Computed properties of V4HCl (P-1)

The starting structure is that of V2H (C2/m), with half of the H replaced by Cl in one ordered arrangement.

PBE: plane-wave DFT (VASP), gave the structure
PET-OMat-S: machine-learned potential, relaxed for itself

Computing times, on virtual CPUs of a shared server
Method | k-points | One run
PBE (VASP) | 13×7×7 | 3.1 min on 2 CPUs
r2SCAN (VASP) | 13×7×7 | 4.6 min on 12 CPUs
PET-OMat-S | n/a | under 1 s on 1 CPU
One run is the wall time to compute the 6-atom cell from scratch, at fixed geometry with those k-points, plus any analysis of its bands, orbitals and charges, which differs between methods.

A machine-learned potential finds that this structure, once disturbed, distorts and gains at least 108 meV per atom. The density of states is a broadened average over interpolated bands, and can be 20% or more from the value at the Fermi level itself.

The crystal is triclinic, P-1 (No. 2), with a = 2.771 Å, b = 5.035 Å, c = 5.268 Å, α = 95.7°, β = 93.6°, γ = 97.3°. Its sites are H 1f (1/2, 0, 1/2); Cl 1a (0, 0, 0); V 2i (0.421, 0.680, 0.174), 2i (0.098, 0.286, 0.371).

Property | Method and value
Formation energy (eV/atom) | PBE gives 0.067, PET-OMat-S gives 0.031
Volume per atom (Å³) | PBE gives 12.06, PET-OMat-S gives 12.32
Bulk modulus (GPa) | PET-OMat-S gives 112
Density of states at E_F (states/eV per atom) | PBE gives 0.72

It has no band gap in PBE, and the states at the Fermi level are mainly V d.

At 0 K, PET-OMat-S finds it unstable, with imaginary vibration at the zone centre (down to 445i cm⁻¹). In PBE it is unstable against its elements.